Relaxed structures: Sc2C

In Sc2C, one Sc atom in 18 was replaced by Li, La or Ir. All runs used one cell of 27 atoms, in which the atoms and the lattice relaxed.

Sc2C (P-3m1), relaxed in r2SCAN+D3(BJ)-ATM+SOC (our DFT code):
{"group": "P-3m1", "cell": {"a": 3.31, "c": 5.626}, "sites": [["C", "1a", 0, 0, 0], ["Sc", "2d", "1/3", "2/3", 0.2188]]}

Li substituting for Sc in Sc2C (P-3m1), 1 in 18, relaxed in r2SCAN (our DFT code):
{"group": "R3m", "cell": {"a": 9.956, "c": 16.996}, "sites": [["C", "9b", 0.1019, 0.551, 0.892], ["C", "9b", 0.1105, 0.5552, 0.2208], ["C", "9b", 0.1106, 0.5553, 0.5556], ["Li", "3a", 0, 0, 0.1589], ["Sc", "3a", 0, 0, 0.4822], ["Sc", "3a", 0, 0, 0.8153], ["Sc", "9b", 0.2181, 0.109, 0.2919], ["Sc", "9b", 0.2203, 0.1101, 0.6282], ["Sc", "9b", 0.2209, 0.4417, 0.6264], ["Sc", "18c", 0.0019, 0.331, 0.1498]]}

Li substituting for Sc in Sc2C (P-3m1), 1 in 18, relaxed in PBEsol (our DFT code):
{"group": "R3m", "cell": {"a": 9.852, "c": 16.876}, "sites": [["C", "9b", 0.1026, 0.5513, 0.8917], ["C", "9b", 0.1103, 0.5552, 0.5558], ["C", "9b", 0.1104, 0.5552, 0.2209], ["Li", "3a", 0, 0, 0.1598], ["Sc", "3a", 0, 0, 0.4822], ["Sc", "3a", 0, 0, 0.8152], ["Sc", "9b", 0.2185, 0.1093, 0.292], ["Sc", "9b", 0.2203, 0.1101, 0.628], ["Sc", "9b", 0.221, 0.4421, 0.6265], ["Sc", "18c", 0.0016, 0.3314, 0.1497]]}

Li substituting for Sc in Sc2C (P-3m1), 1 in 18, relaxed in vdW-DF2 (VASP):
{"group": "R3m", "cell": {"a": 10.091, "c": 17.004}, "sites": [["C", "9b", 0.1024, 0.5512, 0.5587], ["C", "9b", 0.1105, 0.5552, 0.8871], ["C", "9b", 0.1106, 0.5553, 0.2224], ["Li", "3a", 0, 0, 0.8262], ["Sc", "3a", 0, 0, 0.1476], ["Sc", "3a", 0, 0, 0.481], ["Sc", "9b", 0.218, 0.109, 0.9595], ["Sc", "9b", 0.2199, 0.1099, 0.2958], ["Sc", "9b", 0.2207, 0.4414, 0.294], ["Sc", "18c", 0.0019, 0.3308, 0.8154]]}

Li substituting for Sc in Sc2C (P-3m1), 1 in 18, relaxed in r2SCAN+D3(BJ)-ATM+SOC (our DFT code):
{"group": "R3m", "cell": {"a": 9.916, "c": 16.887}, "sites": [["C", "9b", 0.1021, 0.551, 0.5586], ["C", "9b", 0.1105, 0.5552, 0.8875], ["C", "9b", 0.1107, 0.5554, 0.2223], ["Li", "3a", 0, 0, 0.8251], ["Sc", "3a", 0, 0, 0.1483], ["Sc", "3a", 0, 0, 0.4816], ["Sc", "9b", 0.2181, 0.109, 0.9591], ["Sc", "9b", 0.2203, 0.1102, 0.2953], ["Sc", "9b", 0.2209, 0.4417, 0.2937], ["Sc", "18c", 0.0018, 0.3307, 0.8159]]}

Li substituting for Sc in Sc2C (P-3m1), 1 in 18, relaxed in HSE06 (our DFT code):
{"group": "R3m", "cell": {"a": 9.945, "c": 16.965}, "sites": [["C", "9b", 0.1016, 0.5508, 0.5589], ["C", "9b", 0.1105, 0.5553, 0.8873], ["C", "9b", 0.1108, 0.5554, 0.2222], ["Li", "3a", 0, 0, 0.8261], ["Sc", "3a", 0, 0, 0.1487], ["Sc", "3a", 0, 0, 0.4819], ["Sc", "9b", 0.2181, 0.1091, 0.9586], ["Sc", "9b", 0.2204, 0.1102, 0.2948], ["Sc", "9b", 0.2208, 0.4415, 0.293], ["Sc", "18c", 0.0021, 0.3307, 0.8165]]}

La substituting for Sc in Sc2C (P-3m1), 1 in 18, relaxed in r2SCAN (our DFT code):
{"group": "R3m", "cell": {"a": 10.044, "c": 17.099}, "sites": [["C", "9b", 0.102, 0.551, 0.8914], ["C", "9b", 0.1092, 0.5546, 0.5553], ["C", "9b", 0.1106, 0.2213, 0.5567], ["La", "3a", 0, 0, 0.1306], ["Sc", "3a", 0, 0, 0.4848], ["Sc", "3a", 0, 0, 0.8187], ["Sc", "9b", 0.2205, 0.441, 0.6261], ["Sc", "9b", 0.221, 0.1105, 0.6292], ["Sc", "9b", 0.2221, 0.1111, 0.2937], ["Sc", "18c", 0.0016, 0.3317, 0.4848]]}

La substituting for Sc in Sc2C (P-3m1), 1 in 18, relaxed in PBEsol (our DFT code):
{"group": "R3m", "cell": {"a": 9.931, "c": 16.938}, "sites": [["C", "9b", 0.103, 0.5515, 0.5574], ["C", "9b", 0.11, 0.555, 0.2228], ["C", "9b", 0.1106, 0.2212, 0.2234], ["La", "3a", 0, 0, 0.7972], ["Sc", "3a", 0, 0, 0.1511], ["Sc", "3a", 0, 0, 0.4852], ["Sc", "9b", 0.2202, 0.4403, 0.2933], ["Sc", "9b", 0.2211, 0.1105, 0.2959], ["Sc", "9b", 0.2215, 0.1108, 0.9603], ["Sc", "18c", 0.0011, 0.3364, 0.8179]]}

La substituting for Sc in Sc2C (P-3m1), 1 in 18, relaxed in vdW-DF2 (VASP):
{"group": "R3m", "cell": {"a": 10.189, "c": 17.122}, "sites": [["C", "9b", 0.1011, 0.5506, 0.5589], ["C", "9b", 0.1091, 0.5546, 0.2221], ["C", "9b", 0.1105, 0.221, 0.2235], ["La", "3a", 0, 0, 0.7942], ["Sc", "3a", 0, 0, 0.1503], ["Sc", "3a", 0, 0, 0.4843], ["Sc", "9b", 0.22, 0.44, 0.2933], ["Sc", "9b", 0.2207, 0.1104, 0.297], ["Sc", "9b", 0.2219, 0.111, 0.9612], ["Sc", "18c", 0.0017, 0.3315, 0.1505]]}

La substituting for Sc in Sc2C (P-3m1), 1 in 18, relaxed in r2SCAN+D3(BJ)-ATM+SOC (our DFT code):
{"group": "R3m", "cell": {"a": 10.004, "c": 16.966}, "sites": [["C", "9b", 0.1021, 0.5511, 0.8911], ["C", "9b", 0.1092, 0.5546, 0.5556], ["C", "9b", 0.1106, 0.2213, 0.5568], ["La", "3a", 0, 0, 0.1294], ["Sc", "3a", 0, 0, 0.4841], ["Sc", "3a", 0, 0, 0.8184], ["Sc", "9b", 0.2203, 0.4407, 0.6269], ["Sc", "9b", 0.2211, 0.1105, 0.6297], ["Sc", "9b", 0.2218, 0.1109, 0.2942], ["Sc", "18c", 0.0015, 0.3366, 0.1508]]}

La substituting for Sc in Sc2C (P-3m1), 1 in 18, relaxed in HSE06 (our DFT code):
{"group": "R3m", "cell": {"a": 10.036, "c": 17.122}, "sites": [["C", "9b", 0.1012, 0.5506, 0.5585], ["C", "9b", 0.1085, 0.5543, 0.2211], ["C", "9b", 0.1107, 0.2213, 0.2232], ["La", "3a", 0, 0, 0.7983], ["Sc", "3a", 0, 0, 0.1519], ["Sc", "3a", 0, 0, 0.4854], ["Sc", "9b", 0.2209, 0.1104, 0.2958], ["Sc", "9b", 0.2213, 0.4426, 0.2926], ["Sc", "9b", 0.222, 0.444, 0.6269], ["Sc", "18c", 0.0012, 0.3315, 0.1517]]}

Ir substituting for Sc in Sc2C (P-3m1), 1 in 18, relaxed in r2SCAN (our DFT code):
{"group": "R3m", "cell": {"a": 9.911, "c": 16.798}, "sites": [["C", "9b", 0.1057, 0.5529, 0.8897], ["C", "9b", 0.1086, 0.5543, 0.2188], ["C", "9b", 0.11, 0.22, 0.8918], ["Ir", "3a", 0, 0, 0.1696], ["Sc", "3a", 0, 0, 0.4807], ["Sc", "3a", 0, 0, 0.8177], ["Sc", "9b", 0.2186, 0.1093, 0.2929], ["Sc", "9b", 0.2208, 0.4416, 0.6298], ["Sc", "9b", 0.2214, 0.4427, 0.2912], ["Sc", "18c", 0.0098, 0.3401, 0.8148]]}

Ir substituting for Sc in Sc2C (P-3m1), 1 in 18, relaxed in PBEsol (our DFT code):
{"group": "R3m", "cell": {"a": 9.807, "c": 16.625}, "sites": [["C", "9b", 0.1081, 0.5541, 0.5558], ["C", "9b", 0.1082, 0.5541, 0.8855], ["C", "9b", 0.1101, 0.2203, 0.5583], ["Ir", "3a", 0, 0, 0.8361], ["Sc", "3a", 0, 0, 0.1473], ["Sc", "3a", 0, 0, 0.4835], ["Sc", "9b", 0.2204, 0.1102, 0.9608], ["Sc", "9b", 0.221, 0.442, 0.2972], ["Sc", "9b", 0.221, 0.4421, 0.958], ["Sc", "18c", 0.0089, 0.3387, 0.4811]]}

Ir substituting for Sc in Sc2C (P-3m1), 1 in 18, relaxed in vdW-DF2 (VASP):
{"group": "R3m", "cell": {"a": 10.059, "c": 16.752}, "sites": [["C", "9b", 0.104, 0.552, 0.5563], ["C", "9b", 0.1091, 0.5545, 0.8858], ["C", "9b", 0.1102, 0.2204, 0.5595], ["Ir", "3a", 0, 0, 0.8272], ["Sc", "3a", 0, 0, 0.1464], ["Sc", "3a", 0, 0, 0.4839], ["Sc", "9b", 0.217, 0.1085, 0.9598], ["Sc", "9b", 0.2211, 0.4421, 0.2986], ["Sc", "9b", 0.222, 0.444, 0.9598], ["Sc", "18c", 0.0088, 0.3391, 0.4805]]}

Ir substituting for Sc in Sc2C (P-3m1), 1 in 18, relaxed in r2SCAN+D3(BJ)-ATM+SOC (our DFT code):
{"group": "R3m", "cell": {"a": 9.87, "c": 16.662}, "sites": [["C", "9b", 0.1065, 0.5533, 0.8893], ["C", "9b", 0.1085, 0.5543, 0.219], ["C", "9b", 0.1101, 0.2202, 0.8923], ["Ir", "3a", 0, 0, 0.1664], ["Sc", "3a", 0, 0, 0.4803], ["Sc", "3a", 0, 0, 0.8175], ["Sc", "9b", 0.2181, 0.1091, 0.2932], ["Sc", "9b", 0.2211, 0.4422, 0.631], ["Sc", "9b", 0.2213, 0.4426, 0.2918], ["Sc", "18c", 0.0096, 0.3396, 0.8143]]}

Ir substituting for Sc in Sc2C (P-3m1), 1 in 18, relaxed in HSE06 (our DFT code):
{"group": "R3m", "cell": {"a": 9.903, "c": 16.795}, "sites": [["C", "9b", 0.1043, 0.5521, 0.8904], ["C", "9b", 0.1086, 0.5543, 0.2184], ["C", "9b", 0.1099, 0.2198, 0.8922], ["Ir", "3a", 0, 0, 0.1704], ["Sc", "3a", 0, 0, 0.4805], ["Sc", "3a", 0, 0, 0.818], ["Sc", "9b", 0.2179, 0.1089, 0.2924], ["Sc", "9b", 0.2207, 0.4415, 0.6292], ["Sc", "9b", 0.2216, 0.4432, 0.2908], ["Sc", "18c", 0.0105, 0.3411, 0.8152]]}
